Trigonal DyAgCu3Au from first principles

This crystal was modelled from DyAgCu4 (F-43m) by replacing 25% of the Cu by Au in an ordered pattern.

PBEsol: plane-wave DFT (VASP), gave the structure
HSE06: hybrid DFT (our DFT code), at the PBEsol geometry
MACE-MPA-0: machine-learned potential, relaxed for itself

Computing times, on virtual CPUs of a shared Intel Xeon server
Method | k-points | One run
PBEsol (VASP) | 9×9×8 | not given
r2SCAN (VASP) | 9×9×8 | not given
HSE06 (our DFT code) | 7×7×7 | 7.4 min on 16 CPUs
MACE-MPA-0 | n/a | under 1 s on 1 CPU
One run is the wall time to compute the 6-atom cell from scratch, at fixed geometry with those k-points, plus any analysis of its bands, orbitals and charges, which differs between methods.

PBEsol: Without U the 4f levels lie too near the Fermi level. HSE06: An open 4f shell can settle in one of several states, which need not be the lowest. HSE06 tends to make a metal's bands too wide and its moments too large, so a GGA is often nearer to measurement. The spins were started parallel, and another order may lie lower.

The crystal is trigonal (R3m). Its primitive cell in fractional coordinates:
a, b, c = 5.07, 5.07, 5.14 Å; α, β, γ = 119.55°, 119.55°, 60°
Au 0.6256 0.6256 0.8767
Cu 0.6257 0.6257 0.3798
Cu 0.6257 0.1284 0.3798
Cu 0.1284 0.6257 0.3798
Ag 0.2443 0.2443 0.7328
Dy 0.0004 0.0004 0.0011

Formation energy (eV/atom): PBEsol gives −0.313, MACE-MPA-0 gives −0.314
Spin moment per atom (μB): PBEsol gives 0.81, HSE06 gives 0.88
Volume per atom (Å³): PBEsol gives 15.67, MACE-MPA-0 gives 16.48
Bulk modulus (GPa): MACE-MPA-0 gives 102

It has no band gap in PBEsol, and the states at the Fermi level are mainly Dy f. It has none in HSE06 either. LDA+U in our DFT code has no result, as it didn't converge within the allowed steps. r2SCAN in our DFT code has no result, as it didn't converge within the allowed steps.

At 0 K, MACE-MPA-0 finds no imaginary vibration in a supercell of 48 atoms.